Relaxed structures: In3Al2P3As2

The amount of Si in In3Al2P3As2 was varied, by putting it in place of one P atom (site 1 of 3) in cells of 30 and 20 atoms. In each cell the atoms and the lattice relaxed.

Si substituting for P (site 1 of 3) in In3Al2P3As2 (Cm), 11.1% Si, relaxed in r2SCAN (VASP):
30
Lattice="-6.8238 -6.1344 -0.0231 6.8238 -6.1344 0.0231 -4.9331 0 8.7872" pbc="T T T"
Al -0.022 -8.179 0.038
Al -6.824 -6.142 -0.002
Al 0 -4.082 0.021
As 0.711 -10.229 1.212
As 0.711 -6.129 1.212
As 0.727 -2.045 1.223
Al -3.677 -8.179 1.725
Al 3.134 -6.142 1.745
Al -3.69 -4.082 1.722
P -3.201 -10.237 2.896
P -3.201 -6.122 2.896
P -3.156 -2.045 2.898
In -0.698 -10.217 3.468
In -0.698 -6.141 3.468
In -0.665 -2.045 3.474
P -6.881 -6.136 4.831
Si -0.059 -8.179 4.856
P -0.057 -4.088 4.854
In -4.364 -10.228 5.179
In -4.364 -6.131 5.179
In -4.375 -2.045 5.16
As -3.746 -8.179 6.692
As -10.535 -6.138 6.655
As -3.712 -4.086 6.678
In -7.957 -6.121 7.144
In -1.142 -8.179 7.163
In -1.134 -4.103 7.167
P -7.306 -8.179 8.519
P -7.294 -4.085 8.537
P -0.47 -6.139 8.56

Si substituting for P (site 1 of 3) in In3Al2P3As2 (Cm), 11.1% Si, relaxed in PBEsol (GPAW):
30
Lattice="-6.8069 -6.1215 -0.0207 6.8069 -6.1215 0.0207 -4.9238 0 8.7486" pbc="T T T"
Al -0.029 -8.162 0.037
Al -0.004 -4.073 0.018
Al -0.004 -0.008 0.018
As 0.703 -10.208 1.215
As 0.703 -6.116 1.215
As 0.723 -2.04 1.227
Al -3.663 -8.162 1.724
Al 3.126 -6.129 1.742
Al -3.681 -4.073 1.721
P -3.186 -10.216 2.893
P -3.186 -6.108 2.893
P -3.138 -2.04 2.895
In -0.697 -10.198 3.459
In -0.697 -6.126 3.459
In -0.66 -2.04 3.467
Si -0.059 -8.162 4.833
P -6.862 -6.122 4.811
P -0.055 -4.081 4.832
In -4.364 -2.04 5.134
In -4.356 -10.205 5.156
In -4.356 -6.119 5.156
As -10.507 -6.127 6.616
As -3.7 -4.076 6.637
As -3.733 -8.162 6.655
In -1.144 -8.162 7.13
In -7.941 -6.106 7.109
In -1.134 -4.096 7.13
P -7.302 -8.162 8.468
P -0.481 -6.127 8.51
P -7.288 -4.075 8.49

Si substituting for P (site 1 of 3) in In3Al2P3As2 (Cm), 16.7% Si, relaxed in r2SCAN (VASP):
20
Lattice="-6.824 -2.0261 -0.0335 -0.0037 8.1168 0.0002 -1.9033 -2.0284 -8.8989" pbc="T T T"
Al -1.913 -2.023 -8.872
As -8.008 -2.013 -7.703
As -8.012 2.021 -7.722
Al -5.587 -2.019 -7.153
Al -5.595 2.029 -7.172
P -5.11 0.016 -5.963
P -5.082 4.054 -5.984
In -2.601 -0.015 -5.43
In -2.575 4.082 -5.434
P -1.961 2.03 -3.993
Si -1.95 6.095 -3.953
In -6.267 -0.011 -3.679
In -6.242 4.064 -3.693
As -5.617 2.024 -2.168
As -5.621 6.087 -2.142
In -3.035 2.021 -1.667
In -3.016 6.097 -1.641
P -2.375 4.047 -0.253
P -2.369 0.011 -0.234
Al -0.011 4.053 0

Si substituting for P (site 1 of 3) in In3Al2P3As2 (Cm), 16.7% Si, relaxed in PBEsol (GPAW):
20
Lattice="-6.8105 -2.0197 -0.0306 -0.0041 8.0924 0.0002 -1.8961 -2.0222 -8.8556" pbc="T T T"
Al -1.912 -2.016 -8.83
As -7.993 -2.005 -7.652
As -7.998 2.015 -7.673
Al -5.57 -2.012 -7.11
Al -5.58 2.023 -7.132
P -5.09 0.017 -5.92
P -5.057 4.041 -5.945
In -2.595 -0.014 -5.395
In -2.567 4.068 -5.4
P -1.952 2.023 -3.975
Si -1.94 6.076 -3.932
In -6.257 -0.012 -3.658
In -6.231 4.054 -3.68
As -5.598 2.021 -2.167
As -5.601 6.067 -2.136
In -3.029 2.014 -1.665
In -3.014 6.08 -1.634
P -2.38 4.034 -0.265
P -2.373 0.012 -0.243
Al -0.017 4.041 -0.005
